Computed properties of KLiMnO2 (C2/m)

The starting structure is Materials Project mp-549671.

Structure relaxed by PBEsol in our DFT code. Also run on that structure: LDA+U (VASP; U = 3.9 eV on Mn d). Relaxed separately: the hybrid HSE06 (our DFT code) and r2SCAN (VASP).

Computing times, on virtual CPUs of a shared AMD EPYC server
Method | k-points | One run
PBEsol (our DFT code) | 7×7×7 | 85 s on 1 CPU
LDA+U (VASP) | 7×7×7 | not given
r2SCAN (VASP) | 7×7×7 | not given
TASK (VASP) | 7×7×7 | not given
HISS (our DFT code) | 5×5×5 | 60 s on 4 CPUs
HSE06 (our DFT code) | 5×5×5 | 87 s on 4 CPUs
HSE06 (VASP) | 4×4×4 | not given
One run is the wall time to compute the 10-atom cell from scratch, at fixed geometry with those k-points, plus any analysis of its bands, orbitals and charges, which differs between methods. Semilocal runs correct the energies, forces and stresses of HISS (our DFT code) and HSE06 (our DFT code) for a coarse k-mesh, and a single run's time leaves them out.

A machine-learned potential finds that this structure, once disturbed, distorts and gains at least 10 meV per atom. The formation energy's elemental references include antiferromagnetic fcc Mn. The HSE06 k-mesh is coarse, which can put its gap about 0.1 eV off. The spins were started parallel.

Property | PBEsol | HSE06 | LDA+U | r2SCAN
Band gap (eV) | 0.27 | 2.20 | 0.97 | 0.96
Formation energy (eV/atom) | −1.454 | −1.683 | n/a | −1.819
Spin moment per atom (μB) | 1.00 | 1.00 | 1.00 | 1.00
Volume per atom (Å³) | 13.28 | 13.65 | n/a | 13.48
Harmonic-mean electron mass (m_e) | n/a | 0.442 | n/a | 0.438

The PBEsol gap is so narrow that the bands may be crossed or inverted. The hybrid HISS in our DFT code disagrees on the band gap, giving 3.12 eV.

At 0 K, PBEsol finds it unstable against strain.

The crystal is monoclinic (C2/m). Its primitive cell in POSCAR format:
KLiMnO2
1.0
0 -3.4066 0
-5.4282 1.7033 -0.015
-1.2836 1.7033 -7.1869
Li O K Mn
2 4 2 2
Direct
0.6601 0.8737 0.4464
0.3399 0.1263 0.5536
0.8419 0.2386 0.4451
0.1581 0.7614 0.5549
0.528 0.2531 0.8028
0.472 0.7469 0.1972
0.8391 0.8113 0.8669
0.1609 0.1887 0.1331
0.9523 0.5949 0.3098
0.0477 0.4051 0.6902